Crystal record: LiHfCoGe (F-43m)

This crystal was built from LiHfIrGe (F-43m) by replacing Ir by Co.

VASP relaxed the cell in PBEsol, with PBE PAW potentials (Li_sv, Co, Ge_d, Hf_pv), a 520 eV cutoff, Gaussian smearing of 0.02 eV. A copy was also relaxed with the hybrid HSE06 (VASP), the machine-learned potential MACE-MPA-0 and r2SCAN (GPAW).

Computing times, on virtual CPUs of a shared Intel Xeon server
Method | k-points | One run
PBEsol (VASP) | 9×9×9 | not given
r2SCAN (GPAW) | 9×9×9 | 45 s on 2 CPUs
TASK (GPAW) | 9×9×9 | 45 s on 2 CPUs
DD-r2SCANH (VASP) | 5×5×5 | not given
HSE06 (VASP) | 4×4×4 | not given
RPA@r2SCAN (VASP) | n/a | not given
MACE-MPA-0 | n/a | under 1 s on 1 CPU
PBEsol+DMFT (w2dynamics) | 18×18×18 | not given
One run is the wall time to compute the 4-atom cell from scratch, at fixed geometry with those k-points, plus any analysis of its bands, orbitals and charges, which differs between methods. One run of DD-r2SCANH (VASP) leaves out the run for its permittivity. Semilocal runs correct the energies, forces and stresses of HSE06 (VASP) for a coarse k-mesh, and a single run's time leaves them out. The RPA's time for a cell covers about twenty starts of its program, on the primitive cell and several k-meshes, which count as one run. DMFT's k-points and times are for primitive cells, which can have fewer atoms, and one run covers its bands and all the iterations of its loop.

The properties listed below are for a state with no moment on Co. A static permittivity above about 25 can be sensitive to the pseudopotential for Hf. Programs then differ by 10 to 40%, and two that agree can share an error. The HSE06 k-mesh is coarse, which can put its gap about 0.05 eV off.

The crystal is cubic (F-43m). Its primitive cell in JSON:
{"lattice_angstrom": [[0.0, 2.97, 2.97], [2.97, 0.0, 2.97], [2.97, 2.97, 0.0]], "species": ["Li", "Ge", "Hf", "Co"], "fractional": [[0.0, 0.0, 0.0], [0.25, 0.25, 0.25], [0.75, 0.75, 0.75], [0.5, 0.5, 0.5]]}

Property | PBEsol | HSE06 | MACE-MPA-0 | r2SCAN
Band gap (eV) | 1.28 | 1.82 | n/a | 1.40
Formation energy (eV/atom) | −0.565 | −0.435 | −0.499 | −0.464
Volume per atom (Å³) | 13.10 | 13.12 | 13.39 | 13.38
Mean static permittivity | 31.8 | n/a | n/a | n/a
Bulk modulus (GPa) | 150 | 156 | 160 | 151
Harmonic-mean electron mass (m_e) | n/a | 0.851 | n/a | 1.163
Harmonic-mean hole mass (m_e) | 1.18 | 0.98 | n/a | 1.10
Mean electronic permittivity | 19.26 | n/a | n/a | n/a

In PBEsol the gap is indirect; the valence edge is mainly Co d; the conduction edge is mainly Co d. Dynamical mean-field theory (PBEsol+DMFT in w2dynamics; U = 7.3 eV and J = 0.88 eV on Co d) describes the paramagnet at 600 K. Such results depend on U and J, and a gap is typically 0.6 eV off. The paramagnet is an insulator, whose states are 56% Co d just below the gap and 43% just above. It has a gap of about 1.1 eV and no large unscreened d moment.

At 0 K, PBEsol finds no imaginary vibration at the zone centre. The RPA's numerical error is about 5 meV per atom in a crystal with a clear gap and 15 in one without, or at times three times that, so it doesn't resolve smaller differences. Its formation energies count from magnetic elements whose own energies can be 0.1 to 0.2 eV per atom off. In RPA@r2SCAN (VASP), at the PBEsol geometry and so with some strain energy, this crystal's formation energy from the elements is −0.491 eV/atom.